Relaxed structures: W4Re3

The amount of Ta in W4Re3 was varied, by putting it in place of one W atom (site 2 of 4) in cells of 35, 14 and 7 atoms. In each cell the atoms and the lattice relaxed.

Ta substituting for W (site 2 of 4) in W4Re3 (I4mm), 5% Ta, relaxed in LDA (VASP):
{"group": "I4", "cell": {"a": 6.972, "c": 21.849}, "sites": [["Re", "2a", 0, 0, 0.1954], ["Re", "2a", 0, 0, 0.7721], ["Re", "2a", 0, 0, 0.9134], ["Re", "8c", 0.0933, 0.6976, 0.7006], ["Re", "8c", 0.0947, 0.7206, 0.2735], ["Re", "8c", 0.0999, 0.6998, 0.4136], ["Ta", "2a", 0, 0, 0.0565], ["W", "2a", 0, 0, 0.3483], ["W", "2a", 0, 0, 0.487], ["W", "2a", 0, 0, 0.6296], ["W", "8c", 0.0915, 0.7, 0.8398], ["W", "8c", 0.0996, 0.6998, 0.5575], ["W", "8c", 0.1008, 0.6989, 0.9846], ["W", "8c", 0.1015, 0.6994, 0.1298]]}

Ta substituting for W (site 2 of 4) in W4Re3 (I4mm), 12.5% Ta, relaxed in LDA (VASP):
14
Lattice="-3.1208 3.1208 0 -3.1209 -3.1209 0 1.5605 1.5605 10.9464" pbc="T T T"
Re -3.121 0 0.02
Re 0 0 0.02
W -1.56 -1.56 1.529
W -1.56 1.56 1.528
W -3.121 0 3.128
Ta 0 0 3.123
W -1.56 -1.56 4.716
W -1.56 1.56 4.717
Re -3.121 0 6.275
Re 0 0 6.269
W -1.56 -1.56 7.856
W -1.56 1.56 7.861
Re -3.121 0 9.318
Re 0 0 9.32

Ta substituting for W (site 2 of 4) in W4Re3 (I4mm), 25% Ta, relaxed in LDA (VASP):
7
Lattice="0 -3.1236 0 -3.1236 0 0 1.5618 -1.5618 -11.0078" pbc="T T T"
Re -1.562 -1.562 -11.002
W 0 -3.124 -9.494
Ta -1.562 -1.562 -7.867
W 0 -3.124 -6.237
Re -1.562 -1.562 -4.695
W 0 -3.124 -3.095
Re -1.562 -1.562 -1.642
